Computed properties of MnB2ZrO6 (R-3)

This crystal was derived from CdB2ZrO6 (R-3; itself made from InBO3 by substitution) by replacing Cd by Mg, then replacing Mg by Mn.

VASP relaxed the cell in PBE, with PBE PAW potentials (B, O, Mn_pv, Zr_sv), a 520 eV cutoff, Gaussian smearing of 0.02 eV. A copy was also relaxed with the machine-learned potential MACE-MPA-0.

Computing times, on virtual CPUs of a shared server
Method | k-points | One run
PBE (VASP) | 7×7×7 | 3.7 min on 2 CPUs
mBJ (VASP) | 7×7×7 | 11 min on 8 CPUs
MACE-MPA-0 | n/a | under 1 s on 1 CPU
One run is the wall time to compute the 10-atom cell from scratch, at fixed geometry with those k-points, plus any analysis of its bands, orbitals and charges, which differs between methods.

The formation energy's elemental references include antiferromagnetic fcc Mn. Bulk MnB2ZrO6 was computed with parallel spins. At its relaxed geometry under PBE, one antiparallel start ends within 15 meV per magnetic atom, so the true order is left open.

Trigonal, R-3 (No. 148, hexagonal axes), with a = 4.855 Å, c = 15.600 Å
B 6c (0, 0, 0.2487)
O 18f (0.0131, 0.2922, 0.2479)
Zr 3b (0, 0, 1/2)
Mn 3a (0, 0, 0)

Zr has 6 O at 2.12 Å; Mn has 6 O at 2.23 Å; B has 3 O at 1.39 Å.

Property | PBE | MACE-MPA-0
Band gap (eV) | 2.10 | n/a
Formation energy (eV/atom) | −2.524 | n/a
Spin moment per atom (μB) | 0.50 | n/a
Volume per atom (Å³) | 10.62 | 10.93
Bulk modulus (GPa) | n/a | 139
Harmonic-mean electron mass (m_e) | 1.504 | n/a

In PBE the valence edge is mainly Mn d and O p; the conduction edge is mainly Zr d and Mn d.

At 0 K, MACE-MPA-0 finds no imaginary vibration in a supercell of 80 atoms.